Relaxed structures: HfSeTe

In a sheet of HfSeTe, one Te atom in 12 was replaced by Sb or Bi. All runs used one cell of 36 atoms, in which the atoms and the in-plane lattice relaxed.

Sb substituting for Te in a sheet of HfSeTe, 1 in 12, relaxed in PBEsol (VASP):
36
Lattice="0 13.0928 0 -11.3387 -6.5464 0 0 0 16.3776" pbc="T T F"
Te -9.474 -3.304 6.511
Te -5.675 -3.277 6.502
Te -7.559 0 6.499
Te -3.741 -0.006 6.511
Sb 0 0 6.455
Te -1.865 3.243 6.511
Te -9.463 3.31 6.511
Te -5.664 3.27 6.502
Te -7.598 6.54 6.511
Te -3.78 6.546 6.499
Te 0 6.553 6.502
Te -1.876 9.856 6.511
Hf -9.486 -5.477 8.414
Hf -7.576 -2.193 8.365
Hf -3.787 -2.186 8.382
Hf -9.45 1.111 8.365
Hf -5.652 1.082 8.365
Hf -1.852 1.069 8.414
Hf -7.552 4.36 8.382
Hf -3.763 4.354 8.365
Hf 0 4.373 8.382
Hf -5.687 7.629 8.365
Hf -1.889 7.657 8.365
Hf 0 10.954 8.414
Se -9.446 -1.078 9.85
Se -5.682 -1.096 9.85
Se -7.549 2.173 9.85
Se -5.656 5.451 9.85
Se -1.892 5.469 9.85
Se -3.79 8.72 9.85
Se -7.565 -4.367 9.856
Se -1.92 -1.109 9.9
Se -3.774 2.179 9.856
Se 0 2.218 9.9
Se -9.418 5.438 9.9
Se 0 8.735 9.856

Bi substituting for Te in a sheet of HfSeTe, 1 in 12, relaxed in PBEsol (VASP):
36
Lattice="0 13.0585 0 -11.309 -6.5292 0 0 0 16.3776" pbc="T T F"
Bi 0 0 6.333
Te -9.459 -3.317 6.512
Te -5.656 -3.266 6.49
Te -7.539 0 6.476
Te -3.707 -0.004 6.512
Te -1.85 3.213 6.512
Te -9.452 3.321 6.512
Te -5.653 3.263 6.49
Te -7.602 6.525 6.512
Te -3.77 6.529 6.476
Te 0 6.531 6.49
Te -1.857 9.85 6.512
Hf -7.55 -2.181 8.353
Hf -3.783 -2.184 8.384
Hf -9.422 1.1 8.353
Hf -5.645 1.081 8.353
Hf -7.526 4.345 8.384
Hf -3.759 4.348 8.353
Hf 0 4.368 8.384
Hf -5.664 7.61 8.353
Hf -1.887 7.629 8.353
Hf -9.43 -5.444 8.462
Hf -1.879 1.085 8.462
Hf 0 10.889 8.462
Se -7.525 -4.345 9.875
Se -9.418 -1.075 9.852
Se -5.669 -1.089 9.852
Se -1.913 -1.104 9.918
Se -7.531 2.164 9.852
Se -3.784 2.185 9.875
Se 0 2.209 9.918
Se -9.396 5.425 9.918
Se -5.64 5.44 9.852
Se -1.891 5.454 9.852
Se -3.778 8.693 9.852
Se 0 8.689 9.875
